Relaxed structures: In2BrI

Films of In2BrI were cut with (010) or (110) faces. Each has the bulk's composition, and bare surfaces. Indices refer to the conventional cell of the ordered crystal (Amm2). The in-plane lattice was held at the bulk's, and all atoms relaxed.

The (010) surface of In2BrI (Amm2), 11.6 Å film, relaxed in PBEsol (GPAW):
20
Lattice="12.1657 0 0 0 4.5859 0 0 0 22.2762" pbc="T T F"
I 7.884 2.293 6.404
In 1.428 0 6.545
Br 4.215 0 6.734
In 10.892 2.293 6.765
In 7.293 0 8.62
Br 10.458 0 8.756
I 1.645 2.293 8.782
In 4.91 2.293 8.793
In 1.247 0 11.138
Br 4.142 0 11.138
I 7.886 2.293 11.138
In 10.935 2.293 11.138
Br 10.458 0 13.52
I 1.645 2.293 13.494
In 4.91 2.293 13.483
In 7.293 0 13.656
Br 4.215 0 15.542
In 10.892 2.293 15.511
In 1.428 0 15.732
I 7.884 2.293 15.872

The (110) surface of In2BrI (Amm2), 9.8 Å film, relaxed in PBEsol (GPAW):
24
Lattice="12.1657 0 0 0 6.5224 0 0 0 21.1525" pbc="T T F"
I 1.653 1.69 6.428
In 1.316 4.913 6.548
Br 4.248 4.982 6.63
In 4.823 1.548 6.709
I 7.835 0.003 8.047
In 7.52 3.231 8.14
Br 10.412 3.305 8.262
In 10.92 6.283 8.42
In 1.12 1.681 9.632
In 4.962 4.87 9.577
Br 4.256 1.632 9.687
I 1.764 4.905 9.794
I 7.847 3.118 11.358
In 7.203 6.343 11.521
Br 10.339 6.392 11.465
In 11.045 3.154 11.576
In 4.837 1.74 12.733
Br 4.33 4.719 12.89
In 1.437 4.792 13.012
I 1.752 1.498 13.106
In 10.906 6.476 14.443
Br 10.331 3.042 14.523
In 7.399 3.111 14.605
I 7.736 6.334 14.724
